Crystal record: Sn3S2Se4 (C2/m)

The starting structure is that of SnSe2 (P-3m1), with 1/3 of the Se replaced by S in one ordered arrangement.

How was it computed?
We optimised the atoms and lattice with plane-wave PBE+D3(BJ) in VASP, keeping the symmetry. We then ran the hybrid HSE06@PBE (GPAW) on the result. For comparison we relaxed it with the machine-learned potential SevenNet-0+D3(BJ).

Computing times, on virtual CPUs of a shared server
Method | k-points | One run
PBE+D3(BJ) (VASP) | 6×4×6 | not given
HSE06@PBE (GPAW) | 4×2×4 | 8.5 min on 4 CPUs
SevenNet-0+D3(BJ) | n/a | under 1 s on 1 CPU
One run is the wall time to compute the 9-atom cell from scratch, at fixed geometry with those k-points, plus any analysis of its bands, orbitals and charges, which differs between methods.

The HSE06@PBE k-mesh misses a band edge, which was reached by a step of 0.28 eV along the PBE+D3(BJ) bands. The formation energy's elemental references include the S8 molecule. In PBE+D3(BJ), the conduction edge lies off the points of symmetry and was only roughly located, which at times puts the electron mass 10% or more off.

Where are the atoms?
The crystal is monoclinic (C2/m). Its primitive cell in extended XYZ format, in Å:
9
Lattice="0 3.788 0 0.0003 0 5.9552 9.809 -1.894 -0.0003" pbc="T T T"
S 2.169 0 1.449
S 7.641 1.894 4.506
Se 1.075 1.894 4.342
Se 8.734 0 1.613
Se 5.442 1.894 1.606
Se 4.367 0 4.349
Sn 3.255 1.894 0.015
Sn 0 0 0
Sn 6.555 0 5.94

What is known of its stability?
At 0 K, SevenNet-0+D3(BJ) finds no imaginary vibration in a supercell of 72 atoms.

What does the calculation predict?
Property | Method and value
Band gap (eV) | PBE+D3(BJ) gives 0.54, HSE06@PBE gives 1.16
Formation energy (eV/atom) | PBE+D3(BJ) gives −0.416, SevenNet-0+D3(BJ) gives −0.454
Volume per atom (Å³) | PBE+D3(BJ) gives 24.59, SevenNet-0+D3(BJ) gives 24.07
Bulk modulus (GPa) | SevenNet-0+D3(BJ) gives 32
Harmonic-mean electron mass (m_e) | PBE+D3(BJ) gives 0.300
Harmonic-mean hole mass (m_e) | PBE+D3(BJ) gives 0.81

In PBE+D3(BJ) the gap is indirect; the valence edge is mainly Se p; the conduction edge is mainly Sn s and Se p.